Relaxed structures: InGaAl2Sb4

In InGaAl2Sb4, one Ga atom in 4 was replaced by Cd or Sn. All runs used one cell of 32 atoms, in which the atoms and the lattice relaxed.

InGaAl2Sb4 (Amm2), relaxed in r2SCAN (VASP):
{"group": "Amm2", "cell": {"a": 4.428, "b": 8.876, "c": 12.51}, "sites": [["Al", "4d", 0, 0.2494, 0.25], ["Ga", "2b", 0.5, 0, 0.9995], ["In", "2b", 0.5, 0, 0.4997], ["Sb", "2a", 0, 0, 0.1241], ["Sb", "2a", 0, 0, 0.6341], ["Sb", "4e", 0.5, 0.2417, 0.8713]]}

InGaAl2Sb4 (Amm2), relaxed in PBEsol (VASP):
{"group": "Amm2", "cell": {"a": 4.413, "b": 8.851, "c": 12.455}, "sites": [["Al", "4d", 0, 0.2491, 0.25], ["Ga", "2b", 0.5, 0, 0.9998], ["In", "2b", 0.5, 0, 0.4994], ["Sb", "2a", 0, 0, 0.1239], ["Sb", "2a", 0, 0, 0.6337], ["Sb", "4e", 0.5, 0.2415, 0.8716]]}

Cd substituting for Ga in InGaAl2Sb4 (Amm2), 1 in 4, relaxed in r2SCAN (VASP):
{"group": "Imm2", "cell": {"a": 8.827, "b": 17.794, "c": 12.626}, "sites": [["Al", "8e", 0.2464, 0.1252, 0.7526], ["Al", "8e", 0.2496, 0.3728, 0.7469], ["Cd", "2b", 0, 0.5, 0.9941], ["Ga", "2a", 0, 0, 0.0009], ["Ga", "4d", 0, 0.2516, 0.9975], ["In", "2a", 0, 0, 0.5003], ["In", "2b", 0, 0.5, 0.5008], ["In", "4d", 0, 0.2492, 0.501], ["Sb", "4c", 0.2413, 0, 0.1299], ["Sb", "4c", 0.2475, 0.5, 0.1368], ["Sb", "4d", 0, 0.1249, 0.3658], ["Sb", "4d", 0, 0.1255, 0.8807], ["Sb", "4d", 0, 0.3703, 0.8683], ["Sb", "4d", 0, 0.3746, 0.3679], ["Sb", "8e", 0.2392, 0.2521, 0.1275]]}

Cd substituting for Ga in InGaAl2Sb4 (Amm2), 1 in 4, relaxed in PBEsol (VASP):
{"group": "Imm2", "cell": {"a": 8.791, "b": 17.731, "c": 12.572}, "sites": [["Al", "8e", 0.2458, 0.1251, 0.7524], ["Al", "8e", 0.2492, 0.3728, 0.7469], ["Cd", "2b", 0, 0.5, 0.9943], ["Ga", "2a", 0, 0, 0.0008], ["Ga", "4d", 0, 0.2517, 0.9975], ["In", "2a", 0, 0, 0.5006], ["In", "2b", 0, 0.5, 0.5006], ["In", "4d", 0, 0.2493, 0.5008], ["Sb", "4c", 0.2413, 0, 0.1297], ["Sb", "4c", 0.2464, 0.5, 0.136], ["Sb", "4d", 0, 0.1248, 0.3661], ["Sb", "4d", 0, 0.1256, 0.8813], ["Sb", "4d", 0, 0.3709, 0.8693], ["Sb", "4d", 0, 0.3747, 0.3678], ["Sb", "8e", 0.2392, 0.2521, 0.1273]]}

Sn substituting for Ga in InGaAl2Sb4 (Amm2), 1 in 4, relaxed in r2SCAN (VASP):
{"group": "Imm2", "cell": {"a": 8.912, "b": 17.848, "c": 12.601}, "sites": [["Al", "8e", 0.2465, 0.1266, 0.7536], ["Al", "8e", 0.2482, 0.1261, 0.2463], ["Ga", "2a", 0, 0, 0.0004], ["Ga", "4d", 0, 0.2493, 0.0011], ["In", "2a", 0, 0, 0.4965], ["In", "2b", 0, 0.5, 0.5008], ["In", "4d", 0, 0.2502, 0.5004], ["Sb", "4c", 0.2415, 0, 0.1286], ["Sb", "4c", 0.2424, 0, 0.638], ["Sb", "4d", 0, 0.1254, 0.8796], ["Sb", "4d", 0, 0.1259, 0.3652], ["Sb", "4d", 0, 0.3665, 0.8661], ["Sb", "4d", 0, 0.3752, 0.3666], ["Sb", "8e", 0.2414, 0.2515, 0.128], ["Sn", "2b", 0, 0.5, 0.9994]]}

Sn substituting for Ga in InGaAl2Sb4 (Amm2), 1 in 4, relaxed in PBEsol (VASP):
{"group": "Imm2", "cell": {"a": 8.891, "b": 17.784, "c": 12.544}, "sites": [["Al", "8e", 0.2463, 0.3732, 0.2465], ["Al", "8e", 0.2484, 0.3742, 0.7535], ["Ga", "2b", 0, 0.5, 0.9997], ["Ga", "4d", 0, 0.2509, 0.9985], ["In", "2a", 0, 0, 0.4992], ["In", "2b", 0, 0.5, 0.5041], ["In", "4d", 0, 0.2495, 0.4995], ["Sb", "4c", 0.2414, 0.5, 0.8719], ["Sb", "4c", 0.2422, 0.5, 0.3626], ["Sb", "4d", 0, 0.1246, 0.6335], ["Sb", "4d", 0, 0.1333, 0.1331], ["Sb", "4d", 0, 0.3739, 0.6346], ["Sb", "4d", 0, 0.3747, 0.1203], ["Sb", "8e", 0.2417, 0.2488, 0.8722], ["Sn", "2a", 0, 0, 0.0002]]}
